Computed properties of ZrTiSn2S8 (P2)

The starting structure is that of SnS2 (P-3m1), with 1/4 of the Sn replaced by Ti and 1/4 of the Sn replaced by Zr in one ordered arrangement.

How was it computed?
The geometry is from PBE+D3(BJ) (VASP, 450 eV cutoff) under symmetry constraints. Single-point runs followed with GLLB-SC (GPAW). Values from the machine-learned potential MACE-MPA-0+D3(BJ) follow a separate relaxation.

Computing times, on virtual CPUs of a shared server
Method | k-points | One run
PBE+D3(BJ) (VASP) | 5×4×4 | not given
GLLB-SC (GPAW) | 5×4×4 | 3.4 min on 2 CPUs
MACE-MPA-0+D3(BJ) | n/a | under 1 s on 1 CPU
One run is the wall time to compute the 12-atom cell from scratch, at fixed geometry with those k-points, plus any analysis of its bands, orbitals and charges, which differs between methods.

The formation energy's elemental references include the S8 molecule.

Where are the atoms?
The crystal is monoclinic (P2). Its primitive cell in POSCAR format:
ZrTiSn2S8
1.0
5.7411 0 0.0434
0 7.2609 0
0.0453 0 6.2135
S Ti Zr Sn
8 1 1 2
Direct
0.2469 0.7371 0.1619
0.7429 0.0042 0.3365
0.2571 0.0042 0.6635
0.7444 0.264 0.8399
0.2556 0.264 0.1601
0.7451 0.4976 0.3147
0.2549 0.4976 0.6853
0.7531 0.7371 0.8381
0 0.4809 0
0 0.2677 0.5
0 0.9934 0
0 0.7523 0.5

What does the calculation predict?
Band gap (eV): PBE+D3(BJ) gives 0.26, GLLB-SC gives 0.94
Formation energy (eV/atom): PBE+D3(BJ) gives −0.963, MACE-MPA-0+D3(BJ) gives −0.978
Volume per atom (Å³): PBE+D3(BJ) gives 21.58, MACE-MPA-0+D3(BJ) gives 21.52
Bulk modulus (GPa): MACE-MPA-0+D3(BJ) gives 44

The PBE+D3(BJ) gap is so narrow that the bands may be crossed or inverted. Local-orbital LDA in the program CP2K disagrees on the band gap, giving 0.00 eV.

What is known of its stability?
At 0 K, MACE-MPA-0+D3(BJ) finds no imaginary vibration in a supercell of 48 atoms.